Relaxed structures: Al4P3As

Biaxial strain was applied to Al4P3As in the (001) plane. Positive strain is tensile. The atoms and the rest of the lattice relaxed, so that the only stress is the imposed one.

Al4P3As (Amm2), -1% biaxial strain in the (001) plane, relaxed in PBE (VASP):
{"group": "Amm2", "cell": {"a": 3.893, "b": 7.786, "c": 11.226}, "sites": [["Al", "2a", 0, 0, 0.505], ["Al", "2a", 0, 0, 0.9995], ["Al", "4e", 0.5, 0.2449, 0.7478], ["As", "2b", 0.5, 0, 0.3747], ["P", "2b", 0.5, 0, 0.8751], ["P", "4d", 0, 0.2493, 0.125]]}

Al4P3As (Amm2), +1% biaxial strain in the (001) plane, relaxed in PBE (VASP):
{"group": "Amm2", "cell": {"a": 3.972, "b": 7.944, "c": 11.01}, "sites": [["Al", "2a", 0, 0, 0.5049], ["Al", "2a", 0, 0, 0.9998], ["Al", "4e", 0.5, 0.2447, 0.7477], ["As", "2b", 0.5, 0, 0.3745], ["P", "2b", 0.5, 0, 0.8753], ["P", "4d", 0, 0.2497, 0.125]]}

Al4P3As (Amm2), +2% biaxial strain in the (001) plane, relaxed in PBE (VASP):
{"group": "Amm2", "cell": {"a": 4.011, "b": 8.022, "c": 10.899}, "sites": [["Al", "2a", 0, 0, 0.5048], ["Al", "2a", 0, 0, 0.9999], ["Al", "4e", 0.5, 0.2446, 0.7477], ["As", "2b", 0.5, 0, 0.3744], ["P", "2b", 0.5, 0, 0.8754], ["P", "4d", 0, 0.2498, 0.1251]]}

Al4P3As (Amm2), +2% biaxial strain in the (001) plane, other dimensions held, relaxed in PBE (VASP):
{"group": "Amm2", "cell": {"a": 4.011, "b": 8.022, "c": 11.119}, "sites": [["Al", "2a", 0, 0, 0.5048], ["Al", "2a", 0, 0, 0.9998], ["Al", "4e", 0.5, 0.2448, 0.7477], ["As", "2b", 0.5, 0, 0.3746], ["P", "2b", 0.5, 0, 0.8752], ["P", "4d", 0, 0.2499, 0.125]]}
